Relaxed structures: In6GaN7

The amount of O in In6GaN7 was varied, by putting it in place of one N atom (next to 6 In) in cells of 28 and 14 atoms. In each cell the atoms and the lattice relaxed.

In6GaN7 (R-3), relaxed in SG4 (VASP):
{"group": "R-3", "cell": {"a": 8.586, "c": 7.957}, "sites": [["Ga", "3b", 0, 0, 0.5], ["In", "18f", 0.0484, 0.8094, 0.169], ["N", "3a", 0, 0, 0], ["N", "18f", 0.0496, 0.8197, 0.6586]]}

In6GaN7 (R-3), relaxed in r2SCAN+D3(BJ)-ATM (our DFT code):
{"group": "R-3", "cell": {"a": 8.584, "c": 7.955}, "sites": [["Ga", "3b", 0, 0, 0.5], ["In", "18f", 0.0486, 0.8097, 0.1692], ["N", "3a", 0, 0, 0], ["N", "18f", 0.0494, 0.8193, 0.6588]]}

O substituting for N (next to 6 In) in In6GaN7 (R-3), 7.14% O, relaxed in r2SCAN (our DFT code):
{"group": "R-3", "cell": {"a": 8.653, "c": 16.015}, "sites": [["Ga", "6c", 0, 0, 0.2448], ["In", "18f", 0.048, 0.8103, 0.4149], ["In", "18f", 0.0495, 0.8052, 0.9146], ["N", "3b", 0, 0, 0.5], ["N", "18f", 0.0495, 0.8229, 0.1692], ["N", "18f", 0.0509, 0.8146, 0.6693], ["O", "3a", 0, 0, 0]]}

O substituting for N (next to 6 In) in In6GaN7 (R-3), 7.14% O, relaxed in PBEsol (our DFT code):
{"group": "R-3", "cell": {"a": 8.638, "c": 15.988}, "sites": [["Ga", "6c", 0, 0, 0.246], ["In", "18f", 0.0479, 0.81, 0.4151], ["In", "18f", 0.0493, 0.8051, 0.9146], ["N", "3b", 0, 0, 0.5], ["N", "18f", 0.0496, 0.8229, 0.1691], ["N", "18f", 0.051, 0.8156, 0.6697], ["O", "3a", 0, 0, 0]]}

O substituting for N (next to 6 In) in In6GaN7 (R-3), 7.14% O, relaxed in SG4 (VASP):
{"group": "R-3", "cell": {"a": 8.63, "c": 15.974}, "sites": [["Ga", "6c", 0, 0, 0.2463], ["In", "18f", 0.0478, 0.8099, 0.4152], ["In", "18f", 0.0492, 0.805, 0.9146], ["N", "3b", 0, 0, 0.5], ["N", "18f", 0.0496, 0.8229, 0.1691], ["N", "18f", 0.0508, 0.8157, 0.6697], ["O", "3a", 0, 0, 0]]}

O substituting for N (next to 6 In) in In6GaN7 (R-3), 7.14% O, relaxed in r2SCAN+D3(BJ)-ATM (our DFT code):
{"group": "R-3", "cell": {"a": 8.63, "c": 15.973}, "sites": [["Ga", "6c", 0, 0, 0.2456], ["In", "18f", 0.0479, 0.81, 0.415], ["In", "18f", 0.0494, 0.8052, 0.9146], ["N", "3b", 0, 0, 0.5], ["N", "18f", 0.0495, 0.8226, 0.169], ["N", "18f", 0.0508, 0.8151, 0.6695], ["O", "3a", 0, 0, 0]]}

O substituting for N (next to 6 In) in In6GaN7 (R-3), 7.14% O, relaxed in HSE06 (our DFT code):
{"group": "R-3", "cell": {"a": 8.625, "c": 15.968}, "sites": [["Ga", "6c", 0, 0, 0.2451], ["In", "18f", 0.0479, 0.8102, 0.4149], ["In", "18f", 0.0495, 0.805, 0.9145], ["N", "3b", 0, 0, 0.5], ["N", "18f", 0.0497, 0.8227, 0.169], ["N", "18f", 0.0509, 0.8148, 0.6695], ["O", "3a", 0, 0, 0]]}

O substituting for N (next to 6 In) in In6GaN7 (R-3), 14.3% O, relaxed in r2SCAN (our DFT code):
{"group": "R-3", "cell": {"a": 8.688, "c": 8.039}, "sites": [["Ga", "3b", 0, 0, 0.5], ["In", "18f", 0.0486, 0.8056, 0.1717], ["N", "18f", 0.0509, 0.8188, 0.6636], ["O", "3a", 0, 0, 0]]}

O substituting for N (next to 6 In) in In6GaN7 (R-3), 14.3% O, relaxed in PBEsol (our DFT code):
{"group": "R-3", "cell": {"a": 8.673, "c": 8.025}, "sites": [["Ga", "3b", 0, 0, 0.5], ["In", "18f", 0.0486, 0.8055, 0.1715], ["N", "18f", 0.0509, 0.8192, 0.6634], ["O", "3a", 0, 0, 0]]}

O substituting for N (next to 6 In) in In6GaN7 (R-3), 14.3% O, relaxed in SG4 (VASP):
{"group": "R-3", "cell": {"a": 8.667, "c": 8.018}, "sites": [["Ga", "3b", 0, 0, 0.5], ["In", "18f", 0.0486, 0.8054, 0.1714], ["N", "18f", 0.0509, 0.8194, 0.6634], ["O", "3a", 0, 0, 0]]}

O substituting for N (next to 6 In) in In6GaN7 (R-3), 14.3% O, relaxed in r2SCAN+D3(BJ)-ATM (our DFT code):
{"group": "R-3", "cell": {"a": 8.666, "c": 8.019}, "sites": [["Ga", "3b", 0, 0, 0.5], ["In", "18f", 0.0486, 0.8056, 0.1716], ["N", "18f", 0.0509, 0.8189, 0.6635], ["O", "3a", 0, 0, 0]]}

O substituting for N (next to 6 In) in In6GaN7 (R-3), 14.3% O, relaxed in HSE06 (our DFT code):
{"group": "R-3", "cell": {"a": 8.663, "c": 8.018}, "sites": [["Ga", "3b", 0, 0, 0.5], ["In", "18f", 0.0486, 0.8055, 0.1719], ["N", "18f", 0.051, 0.819, 0.6635], ["O", "3a", 0, 0, 0]]}
